Tetragonal B4NPAs2 from first principles

This crystal was derived from Ga4NPAs2 (Amm2; itself made from GaAs by substitution) by rearranging the N and P atoms into a pattern of space group Imm2, then replacing Ga by B.

Structure relaxed by PBEsol in the program VASP. Also run on that structure: r2SCAN (VASP). Relaxed separately: the machine-learned potential PET-OMat-S.

Computing times, on virtual CPUs of a shared server
Method | k-points | One run
PBEsol (VASP) | 8×8×8 | 84 s on 1 CPU
r2SCAN (VASP) | 8×8×8 | 5.6 min on 1 CPU
PET-OMat-S | n/a | under 1 s on 1 CPU
One run is the wall time to compute the 8-atom cell from scratch, at fixed geometry with those k-points, plus any analysis of its bands, orbitals and charges, which differs between methods.

The formation energy's elemental references include orthorhombic P.

Band gap (eV): PBEsol gives 0.26, r2SCAN gives 0.38
Formation energy (eV/atom): PBEsol gives −0.047, PET-OMat-S gives 0.005
Volume per atom (Å³): PBEsol gives 10.94, PET-OMat-S gives 11.24
Bulk modulus (GPa): PET-OMat-S gives 164
Harmonic-mean electron mass (m_e): r2SCAN gives 0.324
Harmonic-mean hole mass (m_e): r2SCAN gives 0.24

At 0 K, PET-OMat-S finds no imaginary vibration in a supercell of 64 atoms.

data_B4NPAs2
_symmetry_space_group_name_H-M 'P-42m'
_symmetry_Int_Tables_number 111
_cell_length_a 4.429
_cell_length_b 4.429
_cell_length_c 4.46
_cell_angle_alpha 90
_cell_angle_beta 90
_cell_angle_gamma 90
loop_
_atom_site_label
_atom_site_fract_x
_atom_site_fract_y
_atom_site_fract_z
N1 0 0 0.5
P1 0.5 0.5 0.5
B1 0.2256 0.2256 0.2864
As1 0 0.5 0

B has 2 As at 2.03, 1 N at 1.70 and 1 P at 1.97 Å.